Relaxed structures: Rb2PdSe2

Films of Rb2PdSe2 with (100) faces were cut to different thicknesses. Each has the bulk's composition, and bare surfaces. The in-plane lattice was held at the bulk's, and all atoms relaxed.

The (100) surface of Rb2PdSe2 (Immm), 3.8 Å film, relaxed in r2SCAN:
10
Lattice="7.6652 0 0 0 10.1494 0 0 0 14.8963" pbc="T T F"
Rb 3.833 2.57 6.078
Rb 3.833 7.579 6.078
Pd 0 0 6.506
Se 1.722 5.075 7.395
Se 5.944 5.075 7.395
Se 2.111 0 7.501
Se 5.554 0 7.501
Pd 3.833 5.075 8.391
Rb 0 2.504 8.819
Rb 0 7.645 8.819

The (100) surface of Rb2PdSe2 (Immm), 3.8 Å film, relaxed in PBEsol:
10
Lattice="7.4955 0 0 0 10.0725 0 0 0 14.8963" pbc="T T F"
Rb 3.748 2.553 6.07
Rb 3.748 7.519 6.07
Pd 0 0 6.621
Se 1.608 5.036 7.339
Se 5.888 5.036 7.339
Se 2.14 0 7.557
Se 5.356 0 7.557
Pd 3.748 5.036 8.276
Rb 0 2.483 8.826
Rb 0 7.59 8.826

The (100) surface of Rb2PdSe2 (Immm), 5.7 Å film, relaxed in r2SCAN:
15
Lattice="7.6652 0 0 0 10.1494 0 0 0 16.792" pbc="T T F"
Rb 3.833 2.068 6.227
Rb 3.833 8.082 6.227
Se 2.442 5.075 6.36
Se 5.223 5.075 6.36
Pd 0 0 6.976
Se 1.964 0 8.396
Se 5.701 0 8.396
Rb 0 3.192 8.396
Pd 3.833 5.075 8.396
Rb 0 6.958 8.396
Pd 0 0 9.816
Se 2.442 5.075 10.433
Se 5.223 5.075 10.433
Rb 3.833 2.068 10.565
Rb 3.833 8.082 10.565

The (100) surface of Rb2PdSe2 (Immm), 5.7 Å film, relaxed in PBEsol:
15
Lattice="7.4955 0 0 0 10.0725 0 0 0 16.792" pbc="T T F"
Rb 3.748 2.058 6.244
Rb 3.748 8.015 6.244
Se 2.387 5.036 6.363
Se 5.109 5.036 6.363
Pd 0 0 6.989
Se 1.949 0 8.396
Se 5.546 0 8.396
Rb 0 3.158 8.396
Pd 3.748 5.036 8.396
Rb 0 6.914 8.396
Pd 0 0 9.803
Se 2.387 5.036 10.429
Se 5.109 5.036 10.429
Rb 3.748 2.058 10.548
Rb 3.748 8.015 10.548

The (100) surface of Rb2PdSe2 (Immm), 7.6 Å film, relaxed in r2SCAN:
20
Lattice="7.6652 0 0 0 10.1494 0 0 0 18.6878" pbc="T T F"
Rb 3.833 1.99 6.102
Rb 3.833 8.159 6.102
Se 2.63 5.075 6.634
Se 5.036 5.075 6.634
Pd 0 0 6.926
Se 1.999 0 8.173
Se 5.666 0 8.173
Rb 0 3.084 8.277
Rb 0 7.066 8.277
Pd 3.833 5.075 8.861
Pd 0 0 9.827
Rb 3.833 1.991 10.411
Rb 3.833 8.159 10.411
Se 1.833 5.075 10.515
Se 5.832 5.075 10.515
Pd 3.833 5.075 11.762
Se 1.203 0 12.053
Se 6.462 0 12.053
Rb 0 3.085 12.586
Rb 0 7.065 12.586

The (100) surface of Rb2PdSe2 (Immm), 7.6 Å film, relaxed in PBEsol:
20
Lattice="7.4955 0 0 0 10.0725 0 0 0 18.6878" pbc="T T F"
Rb 3.748 1.991 6.127
Rb 3.748 8.081 6.127
Se 2.546 5.036 6.675
Se 4.949 5.036 6.675
Pd 0 0 6.978
Se 1.997 0 8.197
Se 5.499 0 8.197
Rb 0 3.046 8.287
Rb 0 7.027 8.287
Pd 3.748 5.036 8.858
Pd 0 0 9.83
Rb 3.748 1.991 10.4
Rb 3.748 8.082 10.4
Se 1.751 5.036 10.49
Se 5.745 5.036 10.49
Pd 3.748 5.036 11.71
Se 1.202 0 12.013
Se 6.294 0 12.013
Rb 0 3.045 12.56
Rb 0 7.027 12.56
